Relaxed structures: Cu2O

Biaxial strain was applied to Cu2O in the (111) plane. Positive strain is tensile. The atoms and the rest of the lattice relaxed, so that the only stress is the imposed one.

Cu2O (Pn-3m), +1% biaxial strain in the (111) plane, relaxed in PBE:
{"group": "R-3m", "cell": {"a": 6.14, "c": 7.316}, "sites": [["Cu", "3a", 0, 0, 0], ["Cu", "9e", 0, 0.5, 0], ["O", "6c", 0, 0, 0.2542]]}

Cu2O (Pn-3m), +2% biaxial strain in the (111) plane, relaxed in PBE:
{"group": "R-3m", "cell": {"a": 6.201, "c": 7.191}, "sites": [["Cu", "3a", 0, 0, 0], ["Cu", "9e", 0, 0.5, 0], ["O", "6c", 0, 0, 0.2585]]}

Cu2O (Pn-3m), +3% biaxial strain in the (111) plane, relaxed in PBE:
{"group": "R-3m", "cell": {"a": 6.261, "c": 7.074}, "sites": [["Cu", "3a", 0, 0, 0], ["Cu", "9e", 0, 0.5, 0], ["O", "6c", 0, 0, 0.2626]]}

Cu2O (Pn-3m), +3% biaxial strain in the (111) plane, other dimensions held, relaxed in PBE:
{"group": "R-3m", "cell": {"a": 6.261, "c": 7.445}, "sites": [["Cu", "3a", 0, 0, 0], ["Cu", "9e", 0, 0.5, 0], ["O", "6c", 0, 0, 0.2541]]}
